Trigonal Cu2InSnSb2 from first principles

This crystal was derived from Au2InSnSb2 (R3m; itself made from AuIn2 by substitution) by replacing Au by Cu.

We optimised the atoms and lattice with plane-wave PBEsol in our DFT code, keeping the symmetry. For comparison we relaxed it with the hybrid HSE06 (our DFT code), the machine-learned potential PET-OMat-S and the hybrid HISS (our DFT code).

Computing times, on virtual CPUs of a shared AMD EPYC server
Method | k-points | One run
PBEsol (our DFT code) | 9×9×9 | 63 s on 1 CPU
OFR2 (VASP) | 9×9×9 | not given
HSE06 (our DFT code) | 7×7×7 | 72 s on 6 CPUs
HISS (our DFT code) | 7×7×7 | 76 s on 6 CPUs
PET-OMat-S | n/a | under 1 s on 1 CPU
One run is the wall time to compute the 6-atom cell from scratch, at fixed geometry with those k-points, plus any analysis of its bands, orbitals and charges, which differs between methods.

PBEsol: This metal's shear constants change too much with the k-mesh or smearing to give. HSE06 tends to make a metal's bands too wide and its moments too large, so a GGA is often nearer to measurement. HISS tends to make a metal's bands too wide and its moments too large, so a GGA is often nearer to measurement. HISS is a doubly range-separated hybrid on PBE, with exact exchange only at middle range. The density of states is a broadened average over interpolated bands, and can be 20% or more from the value at the Fermi level itself. A review of the runs doubts the density of states, formation energy and volume per atom from OFR2 (VASP) and HISS (our DFT code), as this method may have relaxed the cell to another structure than the given one.

data_Cu2InSnSb2
_symmetry_space_group_name_H-M 'R3m'
_symmetry_Int_Tables_number 160
_cell_length_a 4.664
_cell_length_b 4.664
_cell_length_c 20.989
_cell_angle_alpha 90
_cell_angle_beta 90
_cell_angle_gamma 120
loop_
_atom_site_label
_atom_site_fract_x
_atom_site_fract_y
_atom_site_fract_z
In1 0 0 0.8739
Sn1 0 0 0.6252
Sb1 0 0 0.1311
Sb2 0 0 0.3698
Cu1 0 0 0.0028
Cu2 0 0 0.4973

Property | PBEsol | HSE06 | PET-OMat-S | HISS
Formation energy (eV/atom) | 0.043 | 0.045 | 0.043 | n/a
Volume per atom (Å³) | 21.97 | 22.71 | 23.00 | 22.86
Bulk modulus (GPa) | 74 | 66 | 65 | n/a
Density of states at E_F (states/eV per atom) | 0.40 | 0.27 | n/a | 0.30
Highest phonon at Γ (cm⁻¹) | 163 | 162 | 131 | n/a

It has no band gap in PBEsol. It has none in HSE06 or HISS either. r2SCAN in our DFT code has no result, as it relaxes the parent to another structure.

At 0 K, PBEsol finds no imaginary vibration at the zone centre. In PBEsol it is unstable against its elements.